Relaxed structures: CuPS

One point defect at a time was put into CuPS: S-on-P antisite; S interstitial; Cu interstitial. The perfect cell has 24 atoms. Its lattice was held, and the atoms relaxed.

A neutral S-on-P antisite in CuPS (Pnma), 24-atom cell, relaxed in r2SCAN:
24
Lattice="0 3.5473 5.2816 0 -3.5473 5.2816 11.0783 0 0" pbc="T T T"
S 3.717 0.887 1.686
S 0.081 0.887 2.004
Cu 7.316 0.887 2.162
Cu 3.764 -0.918 3.132
P 10.975 -1.089 3.383
S 7.353 -0.905 3.627
S 1.794 -0.917 4.277
S 1.794 2.691 4.277
P 5.45 -0.896 4.551
P 5.45 2.67 4.551
Cu 9.298 -0.945 4.806
Cu 9.298 2.719 4.806
Cu 1.788 0.887 5.707
Cu 1.751 -2.66 5.801
P 5.618 -2.66 6.028
P 5.641 0.887 5.995
S 9.301 0.887 6.221
S 9.251 -2.66 6.303
S 3.729 0.887 6.899
P 0.138 0.887 7.163
Cu 7.341 0.887 7.394
Cu 3.764 -0.855 8.414
P 10.975 -0.685 8.664
S 7.353 -0.869 8.909

A neutral S-on-P antisite in CuPS (Pnma), 24-atom cell, relaxed in PBEsol:
24
Lattice="0 3.5393 5.2174 0 -3.5393 5.2174 10.9985 0 0" pbc="T T T"
S 3.676 0.885 1.676
S 0.103 0.885 2.007
Cu 7.276 0.885 2.161
Cu 3.723 -0.915 3.071
P 10.886 -1.069 3.335
S 7.311 -0.906 3.572
S 1.795 -0.919 4.237
S 1.795 2.688 4.237
P 5.397 -0.896 4.498
P 5.397 2.666 4.498
Cu 9.215 -0.942 4.766
Cu 9.215 2.712 4.766
Cu 1.796 0.885 5.611
Cu 1.739 -2.654 5.722
P 5.615 0.885 5.917
P 5.59 -2.654 5.953
S 9.217 0.885 6.13
S 9.175 -2.654 6.22
S 3.692 0.885 6.824
P 0.147 0.885 7.061
Cu 7.302 0.885 7.325
Cu 3.723 -0.855 8.289
P 10.886 -0.701 8.552
S 7.311 -0.864 8.789

A neutral S interstitial in CuPS (Pnma), 24-atom cell, relaxed in r2SCAN:
25
Lattice="0 3.5473 5.2816 0 -3.5473 5.2816 11.0783 0 0" pbc="T T T"
P 10.839 0.089 1.418
S 3.811 0.959 1.646
Cu 7.24 0.823 2.254
Cu 3.752 -0.837 3.147
P 10.837 -0.864 3.435
S 7.321 -0.913 3.672
S 1.724 -0.416 4.126
S 1.971 2.882 4.48
P 5.431 -0.882 4.596
P 5.503 2.651 4.585
Cu 9.342 2.436 4.742
Cu 9.226 -0.891 4.905
Cu 2.432 -2.185 5.196
Cu 1.784 1.096 5.925
P 5.681 -2.644 6.039
P 5.657 0.895 6.059
S 8.963 -2.77 6.156
S 9.32 0.815 6.422
S 3.764 0.915 6.999
S 0.845 -1.763 7.075
P 0.132 0.954 7.415
Cu 7.326 0.86 7.488
Cu 3.816 -0.861 8.474
P 0.079 -0.775 8.796
S 7.374 -0.947 8.906

A neutral S interstitial in CuPS (Pnma), 24-atom cell, relaxed in PBEsol:
25
Lattice="0 3.5393 5.2174 0 -3.5393 5.2174 10.9985 0 0" pbc="T T T"
P 10.793 0.068 1.357
S 3.77 0.957 1.624
Cu 7.21 0.813 2.238
Cu 3.704 -0.829 3.077
P 10.749 -0.843 3.394
S 7.275 -0.912 3.624
S 1.722 -0.388 4.081
S 1.967 2.868 4.446
P 5.368 -0.877 4.54
P 5.446 2.639 4.534
Cu 9.244 2.435 4.723
Cu 9.142 -0.867 4.867
Cu 2.437 -2.175 5.091
Cu 1.781 1.093 5.853
P 5.656 -2.639 5.957
P 5.626 0.888 5.989
S 8.903 -2.749 6.062
S 9.237 0.825 6.348
S 3.725 0.901 6.936
S 0.866 -1.742 6.966
P 0.141 0.943 7.341
Cu 7.281 0.855 7.432
Cu 3.769 -0.875 8.355
P 0.06 -0.8 8.706
S 7.328 -0.955 8.789

A neutral Cu interstitial in CuPS (Pnma), 24-atom cell, relaxed in r2SCAN:
25
Lattice="0 3.5473 5.2816 0 -3.5473 5.2816 11.0783 0 0" pbc="T T T"
S 3.759 0.878 1.628
P 0.067 0.893 1.965
Cu 7.321 0.895 2.161
Cu 3.804 -0.887 3.119
P 10.974 -0.887 3.328
S 7.361 -0.887 3.623
S 1.824 -0.887 4.214
S 1.748 2.66 4.309
P 5.462 -0.887 4.568
P 5.473 2.66 4.626
Cu 9.318 -0.887 4.771
Cu 9.221 2.66 4.875
Cu 1.75 -2.689 5.707
Cu 1.75 0.916 5.707
P 5.683 -2.644 5.981
P 5.683 0.87 5.981
S 9.263 -2.636 6.272
S 9.263 0.862 6.272
S 3.759 0.895 6.91
P 0.067 0.881 7.246
Cu 1.77 -0.887 7.253
Cu 7.321 0.879 7.443
Cu 3.874 -0.887 8.444
P 10.822 -0.887 8.667
S 7.34 -0.887 8.924

A neutral Cu interstitial in CuPS (Pnma), 24-atom cell, relaxed in PBEsol:
25
Lattice="0 3.5393 5.2174 0 -3.5393 5.2174 10.9985 0 0" pbc="T T T"
S 3.723 0.881 1.618
P 0.079 0.894 1.935
Cu 7.285 0.896 2.155
Cu 3.767 -0.885 3.051
P 10.892 -0.885 3.292
S 7.324 -0.885 3.561
S 1.831 -0.885 4.17
S 1.749 2.654 4.272
P 5.416 -0.885 4.502
P 5.421 2.654 4.569
Cu 9.238 -0.885 4.726
Cu 9.13 2.654 4.85
Cu 1.761 -2.674 5.619
Cu 1.761 0.905 5.619
P 5.655 -2.635 5.91
P 5.655 0.866 5.91
S 9.184 -2.622 6.183
S 9.184 0.852 6.183
S 3.723 0.889 6.836
Cu 1.72 -0.885 7.169
P 0.079 0.876 7.153
Cu 7.285 0.874 7.372
Cu 3.826 -0.885 8.327
P 10.726 -0.885 8.578
S 7.297 -0.885 8.804
